Relaxed structures: HfWO4

In HfWO4, a fraction x of the Hf atoms was replaced by Zr. Every composition used one cell of 12 atoms with 2 of these sites, and the atoms and the lattice relaxed.

HfWO4 (F222), relaxed in PBE (VASP):
{"group": "F222", "cell": {"a": 5.701, "b": 5.703, "c": 9.436}, "sites": [["Hf", "4a", 0, 0, 0], ["O", "8g", 0, 0, 0.2364], ["O", "8h", 0.25, 0.25, 0.5288], ["W", "4d", 0.25, 0.25, 0.75]]}

HfZrW2O8 (C222), relaxed in PBE (VASP):
{"group": "C222", "cell": {"a": 5.707, "b": 9.553, "c": 5.717}, "sites": [["Hf", "2c", 0, 0.5, 0.5], ["O", "4g", 0, 0.243, 0], ["O", "4h", 0, 0.2721, 0.5], ["O", "8l", 0.2499, 0.0331, 0.7448], ["W", "4k", 0.25, 0.25, 0.7599], ["Zr", "2a", 0, 0, 0]]}

ZrWO4 (F222), relaxed in PBE (VASP):
{"group": "F222", "cell": {"a": 5.714, "b": 5.716, "c": 9.576}, "sites": [["O", "8g", 0, 0, 0.2376], ["O", "8h", 0.25, 0.25, 0.5327], ["W", "4d", 0.25, 0.25, 0.75], ["Zr", "4a", 0, 0, 0]]}
